Computed properties of Ru5Ni (P4/mmm)

This crystal was derived from Fe5Ni (P4/mmm) by replacing Fe by Ru.

Our DFT code relaxed the cell in r2SCAN, with our DFT code's soft PAW datasets, plane waves to 500 eV, Gaussian smearing of 0.1 eV. A copy was also relaxed with the hybrid HSE06 (our DFT code), PBEsol (our DFT code) and the machine-learned potential PET-OMat-S.

Computing times, on virtual CPUs of a shared AMD EPYC server
Method | k-points | One run
r2SCAN (our DFT code) | 17×17×4 | 67 s on 1 CPU
PBEsol (our DFT code) | 17×17×4 | 49 s on 1 CPU
r2SCAN-L (VASP) | 17×17×4 | not given
r2SCAN+rVV10 (VASP) | 17×17×4 | not given
HSE06 (our DFT code) | 14×14×3 | 48 s on 6 CPUs
PET-OMat-S | n/a | under 1 s on 1 CPU
PBEsol+DMFT (w2dynamics) | 18×18×4 | not given
One run is the wall time to compute the 6-atom cell from scratch, at fixed geometry with those k-points, plus any analysis of its bands, orbitals and charges, which differs between methods. DMFT's k-points and times are for primitive cells, which can have fewer atoms, and one run covers its bands and all the iterations of its loop.

The properties listed below are for a state with no moment on Ni. HSE06 tends to make a metal's bands too wide and its moments too large, so a GGA is often nearer to measurement. The density of states is a broadened average over interpolated bands, and can be 20% or more from the value at the Fermi level itself.

data_Ru5Ni
_symmetry_space_group_name_H-M 'P4/mmm'
_symmetry_Int_Tables_number 123
_cell_length_a 2.66
_cell_length_b 2.66
_cell_length_c 11.1
_cell_angle_alpha 90
_cell_angle_beta 90
_cell_angle_gamma 90
loop_
_atom_site_label
_atom_site_fract_x
_atom_site_fract_y
_atom_site_fract_z
Ru1 0 0 0
Ru2 0 0 0.34
Ru3 0.5 0.5 0.1728
Ni1 0.5 0.5 0.5

Property | r2SCAN | HSE06 | PBEsol | PET-OMat-S
Formation energy (eV/atom) | 0.152 | 0.213 | 0.137 | 0.135
Volume per atom (Å³) | 13.09 | 12.84 | 12.93 | 13.37
Bulk modulus (GPa) | n/a | 326 | 315 | 267
Density of states at E_F (states/eV per atom) | 1.21 | 0.83 | 1.24 | n/a
Shear modulus (GPa) | n/a | 190 | 176 | 148
Debye temperature from elasticity (K) | n/a | 559 | 539 | 497
Highest phonon at Γ (cm⁻¹) | 247 | 254 | 253 | 243

It has no band gap in r2SCAN, and the states at the Fermi level are mainly Ru d. It has none in HSE06 either. Dynamical mean-field theory (PBEsol+DMFT in w2dynamics; U = 8.5 eV and J = 0.93 eV on Ni d; U = 4.7 eV and J = 0.62 eV on Ru d) describes the paramagnet at 600 K. Such results depend on U and J. The paramagnet is a Fermi liquid. It has a mass enhancement of 1.3 and no large unscreened d moment.

At 0 K, r2SCAN finds no imaginary vibration at the zone centre. In r2SCAN it is unstable against its elements.